Hf5RhSb2 (I4/mcm)

The starting structure is a calculated one, made by putting other elements into a structure from the Materials Project or the Crystallography Open Database and relaxing it with the learned potential PET-OMat.

Our DFT code relaxed the cell in r2SCAN, with our DFT code's soft PAW datasets, plane waves to 500 eV, Gaussian smearing of 0.1 eV. That geometry also served for the hybrid HSE06 (our DFT code). A copy was also relaxed with PBEsol (our DFT code) and the machine-learned potential PET-MAD-S 1.6.

Computing times, on virtual CPUs of a shared AMD EPYC server
Method | k-points | One run
r2SCAN (our DFT code) | 6×6×6 | 95 s on 2 CPUs
r2SCAN (VASP) | 6×6×6 | not given
PBEsol (our DFT code) | 6×6×6 | 56 s on 2 CPUs
r2SCAN+SOC (our DFT code) | 6×6×6 | 1.7 min on 8 CPUs
HSE06 (our DFT code) | 6×6×6 | 95 s on 16 CPUs
PET-MAD-S 1.6 | n/a | under 1 s on 1 CPU
One run is the wall time to compute the 16-atom cell from scratch, at fixed geometry with those k-points, plus any analysis of its bands, orbitals and charges, which differs between methods.

HSE06 tends to make a metal's bands too wide and its moments too large, so a GGA is often nearer to measurement. The density of states is a broadened average over interpolated bands, and can be 20% or more from the value at the Fermi level itself.

The crystal is tetragonal, I4/mcm (No. 140), with a = 10.935 Å, c = 5.562 Å. Its sites are Rh 4a (0, 0, 1/4); Sb 8h (0.3361, 0.1639, 0); Hf 4b (0, 1/2, 1/4), 16k (0.0734, 0.2091, 0).

Formation energy (eV/atom): r2SCAN gives −0.605, PBEsol gives −0.585, PET-MAD-S 1.6 gives −0.624
Volume per atom (Å³): r2SCAN gives 20.78, PBEsol gives 20.26, PET-MAD-S 1.6 gives 20.63
Bulk modulus (GPa): PET-MAD-S 1.6 gives 121
Density of states within 0.4 eV of E_F (states/eV per atom): r2SCAN gives 0.89, HSE06 gives 0.72, PBEsol gives 0.98
Highest phonon at Γ (cm⁻¹): PBEsol gives 239, PET-MAD-S 1.6 gives 229

It has no band gap in r2SCAN, and the states at the Fermi level are mainly Hf d. It has none in HSE06 either.

At 0 K, PBEsol finds a vibration that is very soft or unstable.